Relaxed structures: CdBe4S3Se2

One point defect at a time was put into CdBe4S3Se2: Be-on-S antisite (site 1 of 3); Se-on-S antisite (site 1 of 3); O interstitial. The perfect cell has 40 atoms. Its lattice was held, and the atoms relaxed.

CdBe4S3Se2 (R3m), relaxed in PBEsol:
{"group": "R3m", "cell": {"a": 3.618, "c": 45.31}, "sites": [["Be", "3a", 0, 0, 0.0039], ["Be", "3a", 0, 0, 0.1248], ["Be", "3a", 0, 0, 0.2718], ["Be", "3a", 0, 0, 0.731], ["Cd", "3a", 0, 0, 0.5318], ["S", "3a", 0, 0, 0.0789], ["S", "3a", 0, 0, 0.2263], ["S", "3a", 0, 0, 0.6848], ["Se", "3a", 0, 0, 0.4749], ["Se", "3a", 0, 0, 0.9552]]}

CdBe4S3Se2 (R3m), relaxed in r2SCAN+D3(BJ)-ATM:
{"group": "R3m", "cell": {"a": 3.627, "c": 45.494}, "sites": [["Be", "3a", 0, 0, 0.2692], ["Be", "3a", 0, 0, 0.7282], ["Be", "3a", 0, 0, 0.8753], ["Be", "3a", 0, 0, 0.9962], ["Cd", "3a", 0, 0, 0.4683], ["S", "3a", 0, 0, 0.3152], ["S", "3a", 0, 0, 0.7735], ["S", "3a", 0, 0, 0.921], ["Se", "3a", 0, 0, 0.0448], ["Se", "3a", 0, 0, 0.5252]]}

A neutral Be-on-S antisite (site 1 of 3) in CdBe4S3Se2 (R3m), 40-atom cell, spin-polarized, relaxed in PBEsol:
{"group": "R3m", "cell": {"a": 7.235, "c": 45.31}, "sites": [["Be", "3a", 0, 0, 0.273], ["Be", "3a", 0, 0, 0.3256], ["Be", "3a", 0, 0, 0.727], ["Be", "3a", 0, 0, 0.875], ["Be", "3a", 0, 0, 0.9959], ["Be", "9b", 0.0001, 0.5001, 0.2688], ["Be", "9b", 0.0029, 0.5014, 0.8758], ["Be", "9b", 0.1667, 0.3333, 0.0611], ["Be", "9b", 0.1754, 0.3508, 0.3274], ["Cd", "3a", 0, 0, 0.4691], ["Cd", "9b", 0.0009, 0.5004, 0.4677], ["S", "3a", 0, 0, 0.7724], ["S", "3a", 0, 0, 0.9208], ["S", "9b", 0.0041, 0.502, 0.9219], ["S", "9b", 0.1669, 0.3338, 0.648], ["S", "9b", 0.168, 0.336, 0.1067], ["Se", "3a", 0, 0, 0.0446], ["Se", "3a", 0, 0, 0.5262], ["Se", "9b", 0.0039, 0.502, 0.0434], ["Se", "9b", 0.1668, 0.3336, 0.8582]]}

A neutral Be-on-S antisite (site 1 of 3) in CdBe4S3Se2 (R3m), 40-atom cell, spin-polarized, relaxed in r2SCAN+D3(BJ)-ATM:
{"group": "R3m", "cell": {"a": 7.255, "c": 45.494}, "sites": [["Be", "3a", 0, 0, 0.0039], ["Be", "3a", 0, 0, 0.1249], ["Be", "3a", 0, 0, 0.2725], ["Be", "3a", 0, 0, 0.676], ["Be", "3a", 0, 0, 0.7293], ["Be", "9b", 0, 0.5, 0.2722], ["Be", "9b", 0.0006, 0.5003, 0.7309], ["Be", "9b", 0.0174, 0.5087, 0.0053], ["Be", "9b", 0.1676, 0.3353, 0.4577], ["Cd", "3a", 0, 0, 0.5313], ["Cd", "9b", 0.1668, 0.3336, 0.8655], ["S", "3a", 0, 0, 0.0792], ["S", "3a", 0, 0, 0.2272], ["S", "9b", 0.0001, 0.5, 0.6852], ["S", "9b", 0.0017, 0.5009, 0.2267], ["S", "9b", 0.1681, 0.3363, 0.4118], ["Se", "3a", 0, 0, 0.4742], ["Se", "3a", 0, 0, 0.9554], ["Se", "9b", 0.0002, 0.5001, 0.475], ["Se", "9b", 0.1678, 0.3357, 0.2895]]}

A neutral Se-on-S antisite (site 1 of 3) in CdBe4S3Se2 (R3m), 40-atom cell, relaxed in PBEsol:
{"group": "R3m", "cell": {"a": 7.235, "c": 45.31}, "sites": [["Be", "3a", 0, 0, 0.2671], ["Be", "3a", 0, 0, 0.7292], ["Be", "3a", 0, 0, 0.8752], ["Be", "3a", 0, 0, 0.9961], ["Be", "9b", 0.0005, 0.5002, 0.7282], ["Be", "9b", 0.0006, 0.5003, 0.2689], ["Be", "9b", 0.1674, 0.3347, 0.2082], ["Be", "9b", 0.1721, 0.3442, 0.3301], ["Cd", "3a", 0, 0, 0.4677], ["Cd", "9b", 0.1673, 0.3346, 0.8018], ["S", "3a", 0, 0, 0.7744], ["S", "3a", 0, 0, 0.9212], ["S", "9b", 0.0009, 0.5004, 0.3152], ["S", "9b", 0.0012, 0.5006, 0.7736], ["S", "9b", 0.1674, 0.3349, 0.2539], ["Se", "3a", 0, 0, 0.0447], ["Se", "3a", 0, 0, 0.3154], ["Se", "3a", 0, 0, 0.5245], ["Se", "9b", 0.0001, 0.5, 0.5252], ["Se", "9b", 0.1677, 0.3355, 0.3787]]}

A neutral Se-on-S antisite (site 1 of 3) in CdBe4S3Se2 (R3m), 40-atom cell, relaxed in r2SCAN+D3(BJ)-ATM:
{"group": "R3m", "cell": {"a": 7.255, "c": 45.494}, "sites": [["Be", "3a", 0, 0, 0.0037], ["Be", "3a", 0, 0, 0.1247], ["Be", "3a", 0, 0, 0.2709], ["Be", "3a", 0, 0, 0.7327], ["Be", "9b", 0.0014, 0.5007, 0.1251], ["Be", "9b", 0.0105, 0.5053, 0.0032], ["Be", "9b", 0.1669, 0.3337, 0.6052], ["Be", "9b", 0.167, 0.334, 0.0643], ["Cd", "3a", 0, 0, 0.5323], ["Cd", "9b", 0.0012, 0.5006, 0.5316], ["S", "3a", 0, 0, 0.0789], ["S", "3a", 0, 0, 0.2257], ["S", "9b", 0.0015, 0.5007, 0.0795], ["S", "9b", 0.1672, 0.3343, 0.0182], ["S", "9b", 0.1672, 0.3345, 0.5599], ["Se", "3a", 0, 0, 0.4754], ["Se", "3a", 0, 0, 0.6846], ["Se", "3a", 0, 0, 0.9553], ["Se", "9b", 0.0021, 0.501, 0.9547], ["Se", "9b", 0.1667, 0.3334, 0.8081]]}

A neutral O interstitial in CdBe4S3Se2 (R3m), 40-atom cell, relaxed in PBEsol:
41
Lattice="-3.6176 6.2658 0 -3.6176 -6.2658 0 0 4.1772 15.1035" pbc="T T T"
Se -3.577 6.242 2.022
Se -3.59 0.012 2.065
Se -5.405 3.142 2.071
Se -1.771 3.135 2.074
Be -3.587 -2.075 2.84
Be -5.415 1.038 2.799
Be -1.746 1.028 2.783
Be -3.587 4.165 2.835
S -1.565 0.866 4.815
S -5.494 1.006 4.85
S -3.592 -2.007 4.909
S -3.568 4.031 4.899
Cd -3.479 1.802 5.882
Cd -3.601 -4.09 6.161
Cd -1.697 -1.182 6.24
Cd -5.467 -1.058 6.175
O -4.299 3.376 8.44
Se -3.565 1.737 8.5
Se -2.01 -0.688 8.745
Se -1.886 5.19 8.744
Se -3.501 8.47 8.738
Be -3.831 4.415 9.434
Be -3.635 -1.977 9.515
Be -5.412 0.963 9.484
Be -1.703 1.307 9.557
S -3.654 4.243 11.533
S -3.619 -2.018 11.581
S -5.404 1.091 11.553
S -1.791 1.15 11.598
Be -3.606 0.065 12.231
Be -5.42 3.19 12.214
Be -1.82 3.221 12.23
Be -3.607 6.322 12.229
S -3.595 0.037 14.321
S -5.405 3.158 14.305
S -1.804 3.181 14.317
S -3.6 6.306 14.322
Be -3.594 -2.068 14.933
Be -5.403 1.075 14.965
Be -1.793 1.085 14.963
Be -3.606 4.213 14.96

A neutral O interstitial in CdBe4S3Se2 (R3m), 40-atom cell, relaxed in r2SCAN+D3(BJ)-ATM:
41
Lattice="-3.6273 6.2828 0 -3.6273 -6.2828 0 0 4.1885 15.1648" pbc="T T T"
Se -3.588 6.261 2.029
Se -3.599 0.01 2.07
Se -5.418 3.149 2.075
Se -1.776 3.142 2.079
Be -5.428 1.04 2.807
Be -1.753 1.03 2.798
Be -3.595 4.177 2.84
Be -3.596 -2.083 2.85
S -1.607 0.882 4.837
S -3.591 -2.041 4.925
S -5.497 0.999 4.861
S -3.577 4.074 4.908
Cd -3.508 1.852 5.92
Cd -3.609 -4.133 6.187
Cd -5.458 -1.069 6.201
Cd -1.708 -1.177 6.271
Se -3.577 1.75 8.544
O -4.277 3.388 8.457
Se -2.01 -0.694 8.791
Se -1.888 5.213 8.781
Se -3.518 8.493 8.776
Be -5.431 0.97 9.528
Be -3.836 4.426 9.462
Be -3.645 -1.98 9.558
Be -1.712 1.301 9.599
S -3.63 -2.023 11.625
S -5.421 1.092 11.598
S -1.796 1.154 11.642
S -3.666 4.249 11.568
Be -3.619 0.064 12.286
Be -5.434 3.199 12.267
Be -1.825 3.225 12.284
Be -3.619 6.334 12.282
S -3.605 0.037 14.376
S -5.421 3.167 14.36
S -1.809 3.189 14.372
S -3.61 6.32 14.375
Be -3.605 -2.074 15.002
Be -5.418 1.077 15.031
Be -1.798 1.086 15.029
Be -3.615 4.221 15.027
